Relaxed structures: Hf2TiSe6

In Hf2TiSe6, a fraction x of the Hf atoms was replaced by Sn. Every composition used one cell of 9 atoms with 2 of these sites, and the atoms and the lattice relaxed.

Hf2TiSe6 (C2/m), relaxed in r2SCAN+D3(BJ):
{"group": "C2/m", "cell": {"a": 16.446, "b": 3.692, "c": 7.638, "beta": 105.84}, "sites": [["Hf", "4i", 0.1645, 0.5, 0.331], ["Se", "4i", 0.0022, 0.5, 0.7651], ["Se", "4i", 0.1622, 0, 0.0805], ["Se", "4i", 0.1663, 0, 0.5826], ["Ti", "2a", 0, 0, 0]]}

Hf2TiSe6 (C2/m), relaxed in rVV10:
{"group": "C2/m", "cell": {"a": 16.529, "b": 3.733, "c": 7.675, "beta": 105.31}, "sites": [["Hf", "4i", 0.1642, 0.5, 0.3309], ["Se", "4i", 0.0034, 0.5, 0.7627], ["Se", "4i", 0.1633, 0, 0.0781], ["Se", "4i", 0.1653, 0, 0.5852], ["Ti", "2a", 0, 0, 0]]}

Hf2TiSe6 (C2/m), relaxed in HSE06+D3(BJ):
{"group": "C2/m", "cell": {"a": 15.999, "b": 3.649, "c": 7.447, "beta": 104.55}, "sites": [["Hf", "4i", 0.1646, 0.5, 0.3308], ["Se", "4i", 0.0051, 0.5, 0.7622], ["Se", "4i", 0.1635, 0, 0.5874], ["Se", "4i", 0.1641, 0, 0.0747], ["Ti", "2a", 0, 0, 0]]}

HfSnTiSe6 (Cm), relaxed in r2SCAN+D3(BJ):
{"group": "Cm", "cell": {"a": 16.613, "b": 3.714, "c": 7.609, "beta": 104.83}, "sites": [["Hf", "2a", 0.3412, 0, 0.6638], ["Se", "2a", 0.004, 0.5, 0.7714], ["Se", "2a", 0.1578, 0, 0.077], ["Se", "2a", 0.1708, 0, 0.588], ["Se", "2a", 0.3354, 0.5, 0.9136], ["Se", "2a", 0.3376, 0.5, 0.4154], ["Se", "2a", 0.4958, 0, 0.2367], ["Sn", "2a", 0.1655, 0.5, 0.3316], ["Ti", "2a", 0.4919, 0.5, 0.0025]]}

HfSnTiSe6 (Cm), relaxed in rVV10:
{"group": "Cm", "cell": {"a": 16.743, "b": 3.774, "c": 7.624, "beta": 103.68}, "sites": [["Hf", "2a", 0.3426, 0, 0.6636], ["Se", "2a", 0.0053, 0.5, 0.7687], ["Se", "2a", 0.1569, 0, 0.0698], ["Se", "2a", 0.1717, 0, 0.5958], ["Se", "2a", 0.3341, 0.5, 0.9164], ["Se", "2a", 0.3401, 0.5, 0.4144], ["Se", "2a", 0.4937, 0, 0.2373], ["Sn", "2a", 0.1654, 0.5, 0.3316], ["Ti", "2a", 0.4902, 0.5, 0.0025]]}

HfSnTiSe6 (Cm), relaxed in HSE06+D3(BJ):
{"group": "Cm", "cell": {"a": 16.138, "b": 3.665, "c": 7.41, "beta": 103.69}, "sites": [["Hf", "2a", 0.3399, 0, 0.6652], ["Se", "2a", 0.0068, 0.5, 0.7662], ["Se", "2a", 0.1606, 0, 0.0727], ["Se", "2a", 0.167, 0, 0.5918], ["Se", "2a", 0.3338, 0.5, 0.9215], ["Se", "2a", 0.3394, 0.5, 0.4105], ["Se", "2a", 0.4938, 0, 0.2397], ["Sn", "2a", 0.1653, 0.5, 0.3318], ["Ti", "2a", 0.4935, 0.5, 0.0006]]}

Sn2TiSe6 (C2/m), relaxed in r2SCAN+D3(BJ):
{"group": "C2/m", "cell": {"a": 16.581, "b": 3.736, "c": 7.584, "beta": 103.77}, "sites": [["Se", "4i", 0.0032, 0.5, 0.7659], ["Se", "4i", 0.1618, 0, 0.0746], ["Se", "4i", 0.1646, 0, 0.5828], ["Sn", "4i", 0.1657, 0.5, 0.3296], ["Ti", "2a", 0, 0, 0]]}

Sn2TiSe6 (C2/m), relaxed in rVV10:
{"group": "C2/m", "cell": {"a": 16.813, "b": 3.806, "c": 7.484, "beta": 100.85}, "sites": [["Se", "4i", 0.0042, 0.5, 0.7608], ["Se", "4i", 0.1591, 0, 0.0617], ["Se", "4i", 0.1642, 0, 0.5957], ["Sn", "4i", 0.1659, 0.5, 0.3314], ["Ti", "2a", 0, 0, 0]]}

Sn2TiSe6 (C2/m), relaxed in HSE06+D3(BJ):
{"group": "C2/m", "cell": {"a": 16.127, "b": 3.688, "c": 7.394, "beta": 102.78}, "sites": [["Se", "4i", 0.0054, 0.5, 0.762], ["Se", "4i", 0.1623, 0, 0.5849], ["Se", "4i", 0.164, 0, 0.0695], ["Sn", "4i", 0.166, 0.5, 0.3284], ["Ti", "2a", 0, 0, 0]]}
